Relaxed structures: CaCN2

In CaCN2, every Ca atom was replaced by Mg, Sr, Cd or Sn. Each began in the structure of CaCN2, and the atoms and the lattice relaxed within its symmetry.

CaCN2 (R-3m), relaxed in optB88-vdW (SIESTA):
{"group": "R-3m", "cell": {"a": 3.687, "c": 14.902}, "sites": [["C", "3b", 0, 0, 0.5], ["Ca", "3a", 0, 0, 0], ["N", "6c", 0, 0, 0.4154]]}

MgCN2 (R-3m), relaxed in optB88-vdW (SIESTA):
{"group": "R-3m", "cell": {"a": 3.28, "c": 14.325}, "sites": [["C", "3b", 0, 0, 0.5], ["Mg", "3a", 0, 0, 0], ["N", "6c", 0, 0, 0.4124]]}

SrCN2 (R-3m), relaxed in optB88-vdW (SIESTA):
{"group": "R-3m", "cell": {"a": 3.979, "c": 15.196}, "sites": [["C", "3b", 0, 0, 0.5], ["N", "6c", 0, 0, 0.4168], ["Sr", "3a", 0, 0, 0]]}

CdCN2 (R-3m), relaxed in optB88-vdW (SIESTA):
{"group": "R-3m", "cell": {"a": 3.575, "c": 14.735}, "sites": [["C", "3b", 0, 0, 0.5], ["Cd", "3a", 0, 0, 0], ["N", "6c", 0, 0, 0.4143]]}

SnCN2 (R-3m), unstable to distortion according to a learned potential, relaxed in optB88-vdW (SIESTA):
{"group": "R-3m", "cell": {"a": 3.907, "c": 15.264}, "sites": [["C", "3b", 0, 0, 0.5], ["N", "6c", 0, 0, 0.4171], ["Sn", "3a", 0, 0, 0]]}

SrCN2 (R-3m), held on the lattice of CaCN2, relaxed in r2SCAN (VASP):
{"group": "R-3m", "cell": {"a": 3.689, "c": 14.83}, "sites": [["C", "3b", 0, 0, 0.5], ["N", "6c", 0, 0, 0.4178], ["Sr", "3a", 0, 0, 0]]}

SrCN2 (R-3m), held on the lattice of CaCN2, relaxed in PBEsol (VASP):
{"group": "R-3m", "cell": {"a": 3.663, "c": 14.781}, "sites": [["C", "3b", 0, 0, 0.5], ["N", "6c", 0, 0, 0.4173], ["Sr", "3a", 0, 0, 0]]}

SrCN2 (R-3m), held on the lattice of CaCN2, relaxed in optB88-vdW (SIESTA):
{"group": "R-3m", "cell": {"a": 3.687, "c": 14.902}, "sites": [["C", "3b", 0, 0, 0.5], ["N", "6c", 0, 0, 0.4163], ["Sr", "3a", 0, 0, 0]]}
